Relaxed structures: Cs2SnHgBr6

One point defect at a time was put into Cs2SnHgBr6: Sn vacancy; Cs vacancy; Sn interstitial. The perfect cell has 40 atoms. Its lattice was held, and the atoms relaxed.

Cs2SnHgBr6 (Fm-3m), relaxed in r2SCAN (our DFT code):
{"group": "Fm-3m", "cell": {"a": 11.408}, "sites": [["Br", "24e", 0, 0, 0.2471], ["Cs", "8c", 0.25, 0.25, 0.25], ["Hg", "4a", 0, 0, 0], ["Sn", "4b", 0, 0, 0.5]]}

Cs2SnHgBr6 (Fm-3m), relaxed in PBEsol (our DFT code):
{"group": "Fm-3m", "cell": {"a": 11.259}, "sites": [["Br", "24e", 0, 0, 0.2509], ["Cs", "8c", 0.25, 0.25, 0.25], ["Hg", "4a", 0, 0, 0], ["Sn", "4b", 0, 0, 0.5]]}

Cs2SnHgBr6 (Fm-3m), relaxed in r2SCAN+D3(BJ) (our DFT code):
{"group": "Fm-3m", "cell": {"a": 11.337}, "sites": [["Br", "24e", 0, 0, 0.2472], ["Cs", "8c", 0.25, 0.25, 0.25], ["Hg", "4a", 0, 0, 0], ["Sn", "4b", 0, 0, 0.5]]}

Cs2SnHgBr6 (Fm-3m), relaxed in LDA (CP2K):
{"group": "Fm-3m", "cell": {"a": 11.122}, "sites": [["Br", "24e", 0, 0, 0.2494], ["Cs", "8c", 0.25, 0.25, 0.25], ["Hg", "4a", 0, 0, 0], ["Sn", "4b", 0, 0, 0.5]]}

A neutral Sn vacancy in Cs2SnHgBr6 (Fm-3m), 40-atom cell, spin-polarized, relaxed in r2SCAN (our DFT code):
{"group": "Pm-3m", "cell": {"a": 11.408}, "sites": [["Br", "6e", 0, 0, 0.2575], ["Br", "6f", 0.2257, 0.5, 0.5], ["Br", "12h", 0, 0.2409, 0.5], ["Cs", "8g", 0.254, 0.254, 0.254], ["Hg", "1a", 0, 0, 0], ["Hg", "3c", 0, 0.5, 0.5], ["Sn", "3d", 0, 0, 0.5]]}

A neutral Sn vacancy in Cs2SnHgBr6 (Fm-3m), 40-atom cell, spin-polarized, relaxed in PBEsol (our DFT code) (doubtful):
{"group": "Pm-3m", "cell": {"a": 11.259}, "sites": [["Br", "6e", 0, 0, 0.255], ["Br", "6f", 0.2283, 0.5, 0.5], ["Br", "12h", 0, 0.2434, 0.5], ["Cs", "8g", 0.2552, 0.2552, 0.2552], ["Hg", "1a", 0, 0, 0], ["Hg", "3c", 0, 0.5, 0.5], ["Sn", "3d", 0, 0, 0.5]]}

A neutral Sn vacancy in Cs2SnHgBr6 (Fm-3m), 40-atom cell, spin-polarized, relaxed in r2SCAN+D3(BJ) (our DFT code):
{"group": "Pm-3m", "cell": {"a": 11.337}, "sites": [["Br", "6e", 0, 0, 0.2568], ["Br", "6f", 0.2282, 0.5, 0.5], ["Br", "12h", 0, 0.2418, 0.5], ["Cs", "8g", 0.255, 0.255, 0.255], ["Hg", "1a", 0, 0, 0], ["Hg", "3c", 0, 0.5, 0.5], ["Sn", "3d", 0, 0, 0.5]]}

A neutral Sn vacancy in Cs2SnHgBr6 (Fm-3m), 40-atom cell, spin-polarized, relaxed in LDA (CP2K) (doubtful):
{"group": "Pm-3m", "cell": {"a": 11.122}, "sites": [["Br", "6e", 0, 0, 0.2496], ["Br", "6f", 0.2343, 0.5, 0.5], ["Br", "12h", 0, 0.2463, 0.5], ["Cs", "8g", 0.2582, 0.2582, 0.2582], ["Hg", "1a", 0, 0, 0], ["Hg", "3c", 0, 0.5, 0.5], ["Sn", "3d", 0, 0, 0.5]]}

A neutral Cs vacancy in Cs2SnHgBr6 (Fm-3m), 40-atom cell, relaxed in r2SCAN (our DFT code):
{"group": "P-43m", "cell": {"a": 11.408}, "sites": [["Br", "12i", 0.0026, 0.2496, 0.7504], ["Br", "12i", 0.2438, 0.2438, 0.504], ["Cs", "1a", 0, 0, 0], ["Cs", "3c", 0, 0.5, 0.5], ["Cs", "3d", 0, 0, 0.5], ["Hg", "4e", 0.2518, 0.2518, 0.2518], ["Sn", "4e", 0.2511, 0.2511, 0.7489]]}

A neutral Cs vacancy in Cs2SnHgBr6 (Fm-3m), 40-atom cell, relaxed in PBEsol (our DFT code):
{"group": "P-43m", "cell": {"a": 11.259}, "sites": [["Br", "12i", 0.0024, 0.2489, 0.7511], ["Br", "12i", 0.2441, 0.2441, 0.5034], ["Cs", "1a", 0, 0, 0], ["Cs", "3c", 0, 0.5, 0.5], ["Cs", "3d", 0, 0, 0.5], ["Hg", "4e", 0.2514, 0.2514, 0.2514], ["Sn", "4e", 0.251, 0.251, 0.749]]}

A neutral Cs vacancy in Cs2SnHgBr6 (Fm-3m), 40-atom cell, relaxed in r2SCAN+D3(BJ) (our DFT code):
{"group": "P-43m", "cell": {"a": 11.337}, "sites": [["Br", "12i", 0.0033, 0.2488, 0.7511], ["Br", "12i", 0.2451, 0.2451, 0.5048], ["Cs", "1a", 0, 0, 0], ["Cs", "3c", 0, 0.5, 0.5], ["Cs", "3d", 0, 0, 0.5], ["Hg", "4e", 0.2517, 0.2517, 0.2517], ["Sn", "4e", 0.2509, 0.2509, 0.7491]]}

A neutral Cs vacancy in Cs2SnHgBr6 (Fm-3m), 40-atom cell, relaxed in LDA (CP2K):
{"group": "P-43m", "cell": {"a": 11.122}, "sites": [["Br", "12i", 0.0005, 0.2486, 0.7514], ["Br", "12i", 0.2428, 0.2428, 0.501], ["Cs", "1a", 0, 0, 0], ["Cs", "3c", 0, 0.5, 0.5], ["Cs", "3d", 0, 0, 0.5], ["Hg", "4e", 0.2512, 0.2512, 0.2512], ["Sn", "4e", 0.2513, 0.2513, 0.7487]]}

A neutral Sn interstitial in Cs2SnHgBr6 (Fm-3m), 40-atom cell, spin-polarized, relaxed in r2SCAN (our DFT code):
{"group": "Cmmm", "cell": {"a": 16.133, "b": 16.133, "c": 11.408}, "sites": [["Br", "8n", 0, 0.2517, 0.2517], ["Br", "8o", 0.2485, 0.5, 0.249], ["Br", "8p", 0.123, 0.1227, 0], ["Br", "8p", 0.1325, 0.3691, 0], ["Br", "8q", 0.1242, 0.1238, 0.5], ["Br", "8q", 0.13, 0.3675, 0.5], ["Cs", "4k", 0, 0, 0.2469], ["Cs", "4l", 0, 0.5, 0.1794], ["Cs", "8m", 0.25, 0.25, 0.2444], ["Hg", "4g", 0.2491, 0, 0], ["Hg", "4j", 0, 0.2465, 0.5], ["Sn", "2c", 0, 0.5, 0.5], ["Sn", "4h", 0.2443, 0, 0.5], ["Sn", "4i", 0, 0.2457, 0]]}

A neutral Sn interstitial in Cs2SnHgBr6 (Fm-3m), 40-atom cell, spin-polarized, relaxed in PBEsol (our DFT code):
{"group": "Cmmm", "cell": {"a": 15.922, "b": 15.922, "c": 11.259}, "sites": [["Br", "8n", 0, 0.2529, 0.2517], ["Br", "8o", 0.2481, 0.5, 0.2488], ["Br", "8p", 0.1236, 0.1227, 0], ["Br", "8p", 0.1321, 0.3693, 0], ["Br", "8q", 0.1242, 0.125, 0.5], ["Br", "8q", 0.1305, 0.3678, 0.5], ["Cs", "4k", 0, 0, 0.2464], ["Cs", "4l", 0, 0.5, 0.179], ["Cs", "8m", 0.25, 0.25, 0.2433], ["Hg", "4g", 0.2492, 0, 0], ["Hg", "4j", 0, 0.2472, 0.5], ["Sn", "2c", 0, 0.5, 0.5], ["Sn", "4h", 0.2448, 0, 0.5], ["Sn", "4i", 0, 0.2465, 0]]}

A neutral Sn interstitial in Cs2SnHgBr6 (Fm-3m), 40-atom cell, spin-polarized, relaxed in r2SCAN+D3(BJ) (our DFT code):
{"group": "Cmmm", "cell": {"a": 16.033, "b": 16.033, "c": 11.337}, "sites": [["Br", "8n", 0, 0.2524, 0.2516], ["Br", "8o", 0.2477, 0.5, 0.2491], ["Br", "8p", 0.123, 0.1225, 0], ["Br", "8p", 0.1329, 0.3686, 0], ["Br", "8q", 0.124, 0.1238, 0.5], ["Br", "8q", 0.1306, 0.367, 0.5], ["Cs", "4k", 0, 0, 0.2472], ["Cs", "4l", 0, 0.5, 0.1793], ["Cs", "8m", 0.25, 0.25, 0.2448], ["Hg", "4g", 0.2493, 0, 0], ["Hg", "4j", 0, 0.2467, 0.5], ["Sn", "2c", 0, 0.5, 0.5], ["Sn", "4h", 0.2446, 0, 0.5], ["Sn", "4i", 0, 0.2459, 0]]}

A neutral Sn interstitial in Cs2SnHgBr6 (Fm-3m), 40-atom cell, spin-polarized, relaxed in LDA (CP2K):
{"group": "Cmmm", "cell": {"a": 15.728, "b": 15.728, "c": 11.122}, "sites": [["Br", "8n", 0, 0.2537, 0.2527], ["Br", "8o", 0.2469, 0.5, 0.2479], ["Br", "8p", 0.124, 0.1217, 0], ["Br", "8p", 0.1332, 0.3684, 0], ["Br", "8q", 0.1232, 0.1253, 0.5], ["Br", "8q", 0.1318, 0.3663, 0.5], ["Cs", "4k", 0, 0, 0.247], ["Cs", "4l", 0, 0.5, 0.1798], ["Cs", "8m", 0.25, 0.25, 0.243], ["Hg", "4g", 0.25, 0.5, 0], ["Hg", "4j", 0, 0.248, 0.5], ["Sn", "2c", 0, 0.5, 0.5], ["Sn", "4h", 0.2442, 0, 0.5], ["Sn", "4i", 0, 0.246, 0]]}
